Relaxed structures: GeSi5

In GeSi5, one Ge atom in 5 was replaced by Al or Ga. All runs used one cell of 30 atoms, in which the atoms and the lattice relaxed.

Al substituting for Ge in GeSi5 (Imm2), 1 in 5, relaxed in PBE (GPAW):
30
Lattice="-5.8549 5.8574 -2.7751 5.8549 5.8574 2.7751 7.7984 0 -5.533" pbc="T T T"
Si 5.841 1.947 -5.518
Ge -1.95 5.857 -5.536
Ge 1.956 5.857 -5.536
Ge 5.839 5.857 -5.546
Si 5.841 9.768 -5.518
Si 3.877 1.984 -4.175
Si 7.812 1.978 -4.18
Si 3.877 9.731 -4.175
Si 7.812 9.737 -4.18
Si -3.897 5.857 -4.099
Si 0.003 5.857 -4.102
Si 3.9 5.857 -4.094
Si 7.782 5.857 -4.107
Si 0.001 3.895 -2.779
Si 3.899 3.887 -2.768
Si 7.791 3.89 -2.778
Si 0.001 7.819 -2.779
Si 3.899 7.828 -2.768
Si 7.791 7.825 -2.778
Si -1.944 3.855 -1.399
Si 1.947 3.87 -1.402
Si 5.846 3.857 -1.42
Si 1.947 7.845 -1.402
Si -1.944 7.86 -1.399
Si 5.846 7.858 -1.42
Si 1.974 1.953 0.003
Ge 1.946 5.857 0.01
Al 5.857 5.857 -0.006
Si 1.974 9.762 0.003
Si 3.892 5.857 1.451

Ga substituting for Ge in GeSi5 (Imm2), 1 in 5, relaxed in PBE (GPAW):
30
Lattice="-5.8516 5.8534 -2.7725 5.8516 5.8534 2.7725 7.7941 0 -5.528" pbc="T T T"
Si 5.839 1.944 -5.518
Ge -1.953 5.853 -5.53
Ge 1.953 5.853 -5.531
Ge 5.838 5.853 -5.54
Si 5.839 9.762 -5.518
Si 3.878 1.983 -4.171
Si 7.805 1.979 -4.175
Si 3.878 9.724 -4.171
Si 7.805 9.728 -4.175
Si -3.906 5.853 -4.103
Si 0.001 5.853 -4.099
Si 3.898 5.853 -4.09
Si 7.781 5.853 -4.101
Si 0.001 3.891 -2.776
Si 3.9 3.886 -2.763
Si 7.786 3.889 -2.77
Si 0.001 7.816 -2.776
Si 3.9 7.821 -2.763
Si 7.786 7.818 -2.77
Si -1.944 3.854 -1.4
Si 1.947 3.867 -1.401
Si 5.843 3.867 -1.408
Si 1.947 7.84 -1.401
Si 5.843 7.84 -1.408
Si -1.944 7.852 -1.4
Si 1.969 1.95 0.001
Ge 1.95 5.853 0.01
Ga 5.854 5.853 -0.005
Si 1.969 9.757 0.001
Si 3.901 5.853 1.439
